Crystal record: Pb6SSe2Te3 (P3m1)

Pb6SSe2Te3 was modelled from Cd6SSe2Te3 (P3m1; itself made from Cd2SeTe by substitution) by replacing Cd by Pb.

Method
PBEsol: plane-wave DFT (GPAW), gave the structure
GLLB-SC: DFT with a model potential (GPAW), at the PBEsol geometry
PET-OMat-S: machine-learned potential, relaxed for itself

Computing times, on virtual CPUs of a shared server
Method | k-points | One run
PBEsol (GPAW) | 6×6×1 | 4 min on 6 CPUs
GLLB-SC (GPAW) | 6×6×1 | 5.6 min on 2 CPUs
PET-OMat-S | n/a | under 1 s on 1 CPU
One run is the wall time to compute the 12-atom cell from scratch, at fixed geometry with those k-points, plus any analysis of its bands, orbitals and charges, which differs between methods.

The cell's proportions changed by 42% as it relaxed. A machine-learned potential finds that this structure, once disturbed, distorts and gains at least 147 meV per atom. Spin-orbit coupling is left out of the properties listed below, though the crystal holds Pb and Te. The formation energy's elemental references include the S8 molecule.

Properties
Property | Method and value
Band gap (eV) | PBEsol gives 0.43, GLLB-SC gives 1.20
Formation energy (eV/atom) | PBEsol gives −0.222, PET-OMat-S gives −0.331
Volume per atom (Å³) | PBEsol gives 38.92, PET-OMat-S gives 42.17
Harmonic-mean electron mass (m_e) | GLLB-SC gives 0.377
Harmonic-mean hole mass (m_e) | GLLB-SC gives 0.62

In PBEsol the gap is indirect; the valence edge is mainly Te p, Se p and Pb s.

Stability
At 0 K, PET-OMat-S finds a vibration that is very soft or unstable.

Structure
Trigonal, P3m1 (No. 156), with a = 4.266 Å, c = 29.638 Å
S 1b (1/3, 2/3, 0.7897)
Se 1a (0, 0, 0.1188), 1c (2/3, 1/3, 0.4554)
Pb 1a (0, 0, 0.0063), 1a (0, 0, 0.5037), 1b (1/3, 2/3, 0.6794), 1b (1/3, 2/3, 0.1670), 1c (2/3, 1/3, 0.3428), 1c (2/3, 1/3, 0.8314)
Te 1a (0, 0, 0.6216), 1b (1/3, 2/3, 0.2851), 1c (2/3, 1/3, 0.9486)